Computed properties of SrAl2Ga2 (P-3m1)

This crystal was modelled from SrAl2Si2 (P-3m1) by replacing Si by Ga.

Method
The geometry is from PBEsol (420 eV cutoff) under symmetry constraints. Values from the machine-learned potential PET-MAD-S 1.6 follow a separate relaxation.

Computing times, on virtual CPUs of a shared Intel Xeon (Granite Rapids) server
Method | k-points | One run
PBEsol | 11×11×6 | 14 s on 1 CPU
r2SCAN | 11×11×6 | 92 s on 1 CPU
PET-MAD-S 1.6 | n/a | under 1 s on 1 CPU
One run is the wall time to compute the 5-atom cell from scratch, at fixed geometry with those k-points, plus any analysis of its bands, orbitals and charges, which differs between methods.

PBEsol: This metal's shear constants change too much with the k-mesh or smearing to give. The plasma energy is the unscreened one, from the bands' slopes on the Fermi surface, which was sampled on a fine grid of its own, and not on the k-mesh. It is not the plasmon's energy, which is shifted by transitions between bands. Among metals that have been measured, Drude fits to optical data mostly come within 10% of such values for simple and noble metals. They are up to about 40% lower for transition metals and their compounds, and lower still for strongly correlated ones. The mean over directions is a root mean square. The resistivity is only the part that phonons cause in a perfect, ordered crystal, by the Boltzmann equation with harmonic phonons and no thermal expansion. In tests, half of 39 compounds measured 1.2 to 2 times PBEsol's, in part from their defects. A third measured more, carbides often several times as much, and a few somewhat less. The mean over directions is the inverse of the mean conductivity, and is near a polycrystal's value.

Properties
Property | Method and value
Formation energy (eV/atom) | PBEsol gives −0.182, PET-MAD-S 1.6 gives −0.246
Volume per atom (Å³) | PBEsol gives 23.48, PET-MAD-S 1.6 gives 23.95
Resistivity from phonons at 300 K (mean over directions), in μΩ cm | PBEsol gives 26.4
Drude plasma energy (mean over directions), in eV | PBEsol gives 4.88

It has no band gap in PBEsol, and the states at the Fermi level are mainly Ga p.

Stability
At 0 K, PBEsol finds no imaginary vibration in a supercell of 90 atoms.

Structure
{"space_group": "P-3m1 (No. 164)", "abc_angstrom": [4.195, 4.195, 7.701], "angles": [90, 90, 120], "sites": [["Al", "2d", 0.6667, 0.3333, 0.3943], ["Ga", "2d", 0.3333, 0.6667, 0.2681], ["Sr", "1a", 0, 0, 0]]}